Relaxed structures: CdHfO3

In CdHfO3, every Cd atom was replaced by Mg or Zn. Each began in the structure of CdHfO3, and the atoms and the lattice relaxed within its symmetry.

CdHfO3 (R-3), relaxed in r2SCAN+D3(BJ) (our DFT code):
{"group": "R-3", "cell": {"a": 5.507, "c": 14.871}, "sites": [["Cd", "6c", 0, 0, 0.1358], ["Hf", "6c", 0, 0, 0.3499], ["O", "18f", 0.0211, 0.6367, 0.9232]]}

CdHfO3 (R-3), relaxed in SCAN+rVV10 (VASP):
{"group": "R-3", "cell": {"a": 5.486, "c": 14.867}, "sites": [["Cd", "6c", 0, 0, 0.1357], ["Hf", "6c", 0, 0, 0.3498], ["O", "18f", 0.0201, 0.6344, 0.9237]]}

MgHfO3 (R-3), relaxed in SCAN+rVV10 (VASP):
{"group": "R-3", "cell": {"a": 5.261, "c": 13.999}, "sites": [["Hf", "6c", 0, 0, 0.3569], ["Mg", "6c", 0, 0, 0.1451], ["O", "18f", 0.006, 0.7029, 0.2513]]}

ZnHfO3 (R-3), relaxed in r2SCAN+D3(BJ) (our DFT code):
{"group": "R-3", "cell": {"a": 5.322, "c": 13.976}, "sites": [["Hf", "6c", 0, 0, 0.3546], ["O", "18f", 0.0054, 0.7003, 0.2519], ["Zn", "6c", 0, 0, 0.1379]]}

MgHfO3 (R-3), held on the lattice of CdHfO3, relaxed in r2SCAN (our DFT code):
{"group": "R-3", "cell": {"a": 5.518, "c": 14.949}, "sites": [["Hf", "6c", 0, 0, 0.3525], ["Mg", "6c", 0, 0, 0.1438], ["O", "18f", 0.0167, 0.3082, 0.2543]]}

MgHfO3 (R-3), held on the lattice of CdHfO3, relaxed in PBEsol (our DFT code):
{"group": "R-3", "cell": {"a": 5.505, "c": 14.868}, "sites": [["Hf", "6c", 0, 0, 0.3526], ["Mg", "6c", 0, 0, 0.1438], ["O", "18f", 0.0169, 0.7092, 0.2542]]}

MgHfO3 (R-3), held on the lattice of CdHfO3, relaxed in r2SCAN+D3(BJ) (our DFT code):
{"group": "R-3", "cell": {"a": 5.506, "c": 14.872}, "sites": [["Hf", "6c", 0, 0, 0.3528], ["Mg", "6c", 0, 0, 0.144], ["O", "18f", 0.0161, 0.7082, 0.254]]}

MgHfO3 (R-3), held on the lattice of CdHfO3, relaxed in SCAN+rVV10 (VASP):
{"group": "R-3", "cell": {"a": 5.487, "c": 14.866}, "sites": [["Hf", "6c", 0, 0, 0.3531], ["Mg", "6c", 0, 0, 0.1442], ["O", "18f", 0.018, 0.309, 0.2543]]}
